Computed properties of LuZrFeGe2 (C2/m)

LuZrFeGe2 was built from ScZrFeGe2 (C2/m) by replacing Sc by Lu.

The geometry is from r2SCAN (our DFT code, 500 eV cutoff) under symmetry constraints. Values from the hybrid HSE06 (our DFT code), PBEsol (our DFT code) and the machine-learned potential MACE-MPA-0 follow a separate relaxation.

Computing times, on virtual CPUs of a shared AMD EPYC server
Method | k-points | One run
r2SCAN (our DFT code) | 10×10×4 | 1.7 min on 2 CPUs
r2SCAN (GPAW) | 10×10×4 | not given
PBEsol (our DFT code) | 10×10×4 | 2.2 min on 1 CPU
TM (VASP) | 10×10×4 | not given
r2SCAN+rVV10 (our DFT code) | 10×10×4 | 63 s on 2 CPUs
HSE06 (our DFT code) | 10×10×4 | 79 s on 16 CPUs
MACE-MPA-0 | n/a | under 1 s on 1 CPU
One run is the wall time to compute the 10-atom cell from scratch, at fixed geometry with those k-points, plus any analysis of its bands, orbitals and charges, which differs between methods.

The properties listed below are for a state with no moment on Fe. HSE06 tends to make a metal's bands too wide and its moments too large, so a GGA is often nearer to measurement. The density of states is a broadened average over interpolated bands, and can be 20% or more from the value at the Fermi level itself. The k-mesh alone can make changes of about 3% in the density of states, so its trend here is hardly resolved.

data_LuZrFeGe2
_symmetry_space_group_name_H-M 'C2/m'
_symmetry_Int_Tables_number 12
_cell_length_a 10.134
_cell_length_b 4.04
_cell_length_c 9.82
_cell_angle_alpha 90
_cell_angle_beta 119.33
_cell_angle_gamma 90
loop_
_atom_site_label
_atom_site_fract_x
_atom_site_fract_y
_atom_site_fract_z
Lu1 0.0036 0 0.1737
Fe1 0.2776 0 0.1266
Ge1 0.655 0 0.0742
Ge2 0.515 0 0.3744
Zr1 0.1831 0 0.6004

Property | r2SCAN | HSE06 | PBEsol | MACE-MPA-0
Formation energy (eV/atom) | −0.599 | −0.447 | −0.726 | −0.657
Volume per atom (Å³) | 17.53 | 17.53 | 17.14 | 17.92
Bulk modulus (GPa) | n/a | n/a | n/a | 119
Density of states at E_F (states/eV per atom) | 0.61 | 0.42 | 0.67 | n/a
Highest phonon at Γ (cm⁻¹) | n/a | n/a | 331 | 298

It has no band gap in r2SCAN, and the states at the Fermi level are mainly Fe d and Zr d. It has none in HSE06 either.

At 0 K, PBEsol finds no imaginary vibration at the zone centre.